Computed properties of Fe3Pb2 (R-3m)

Fe3Pb2 was modelled from Co3Pb2 (R-3m; itself made from Fe3Sn2 by substitution) by replacing Co by Fe.

How was it computed?
Structure relaxed by PBEsol in the program VASP. Also run on that structure: MS2 (VASP). Relaxed separately: the machine-learned potential PET-OMat-S.

Computing times, on virtual CPUs of a shared Intel Xeon server
Method | k-points | One run
PBEsol (VASP) | 7×7×7 | 1.7 min on 6 CPUs
MS2 (VASP) | 7×7×7 | 7.6 min on 8 CPUs
PET-OMat-S | n/a | under 1 s on 1 CPU
One run is the wall time to compute the 10-atom cell from scratch, at fixed geometry with those k-points, plus any analysis of its bands, orbitals and charges, which differs between methods.

The density of states is a broadened average over interpolated bands, and can be 20% or more from the value at the Fermi level itself. The spins were started parallel, and another order may lie lower.

What does the calculation predict?
Property | PBEsol | PET-OMat-S | MS2
Formation energy (eV/atom) | 0.280 | 0.291 | n/a
Spin moment per atom (μB) | 1.29 | n/a | 1.38
Volume per atom (Å³) | 16.75 | 17.84 | n/a
Bulk modulus (GPa) | n/a | 74 | n/a
Density of states at E_F (states/eV per atom) | 0.61 | n/a | 0.42

It has no band gap in PBEsol, and the states at the Fermi level are mainly Fe d.

What is known of its stability?
At 0 K, PET-OMat-S finds no imaginary vibration in a supercell of 80 atoms. In PBEsol it is unstable against its elements.

Where are the atoms?
The crystal is trigonal (R-3m). Its primitive cell in fractional coordinates:
a, b, c = 5.394, 5.394, 7.339 Å; α, β, γ = 111.56°, 111.56°, 60°
Fe 0.6054 0.1389 0.3497
Fe 0.6054 0.6054 0.3497
Fe 0.1389 0.6054 0.3497
Fe 0.8611 0.3946 0.6503
Fe 0.3946 0.8611 0.6503
Fe 0.3946 0.3946 0.6503
Pb 0.1005 0.1005 0.3014
Pb 0.8995 0.8995 0.6986
Pb 0.3294 0.3294 0.9882
Pb 0.6706 0.6706 0.0118